Ca2ZrO4 (I4/mmm)

This crystal was derived from Ba2ZrO4 (I4/mmm) by replacing Ba by Ca.

Structure relaxed by HSE06 in the program VASP. Relaxed separately: r2SCAN (VASP), the machine-learned potential SevenNet-l3i5 and MS1 (VASP).

Computing times, on virtual CPUs of a shared Intel Xeon server
Method | k-points | One run
HSE06 (VASP) | 4×4×4 | 6.7 min on 16 CPUs
r2SCAN (VASP) | 7×7×7 | 2.3 min on 1 CPU
MS1 (VASP) | 7×7×7 | 3 min on 1 CPU
LAK (VASP) | 7×7×7 | 2.7 min on 2 CPUs
DSH (VASP) | 4×4×4 | 6.2 min on 12 CPUs
SevenNet-l3i5 | n/a | under 1 s on 1 CPU
One run is the wall time to compute the 7-atom cell from scratch, at fixed geometry with those k-points, plus any analysis of its bands, orbitals and charges, which differs between methods. One run of DSH (VASP) leaves out the run for its permittivity. Semilocal runs correct the energies, forces and stresses of HSE06 (VASP) for a coarse k-mesh, and a single run's time leaves them out.

A machine-learned potential finds that this structure, once disturbed, distorts and gains at least 109 meV per atom. MS1 is a meta-GGA “made simple”, with one fitted parameter. MS1 typically makes a semiconductor's gap 0.6 eV too narrow. The HSE06 k-mesh is coarse, which can put its gap about 0.05 eV off.

The crystal is tetragonal (I4/mmm). Its primitive cell in extended XYZ format, in Å:
7
Lattice="-4.0817 0 0 0 4.0817 0 2.0409 -2.0409 -6.0366" pbc="T T T"
O 0 2.041 0
O -2.041 0 0
O -2.041 2.041 -3.958
O 0 0 -2.079
Zr 0 0 0
Ca -2.041 2.041 -1.786
Ca 0 0 -4.251

Zr has 6 O at 2.04 to 2.08 Å.

Property | HSE06 | r2SCAN | SevenNet-l3i5 | MS1
Band gap (eV) | 4.66 | 3.62 | n/a | 3.56
Formation energy (eV/atom) | −3.198 | −3.367 | −3.016 | −3.195
Volume per atom (Å³) | 14.37 | 14.43 | 14.89 | 14.60
Harmonic-mean hole mass (m_e) | n/a | 1.41 | n/a | 1.45
Highest TO phonon at Γ (cm⁻¹) | n/a | n/a | 632 | n/a

In HSE06 the gap is indirect; the valence edge is mainly O p; the conduction edge is mainly Zr d. The force field rigid-ion Morse disagrees on the highest TO phonon at Γ, giving 978 cm⁻¹. The hybrid DSH in the program VASP disagrees on the band gap, giving 5.92 eV.

At 0 K, PBEsol in the program Quantum ESPRESSO finds it unstable, with imaginary vibration at the zone centre (down to 140i cm⁻¹).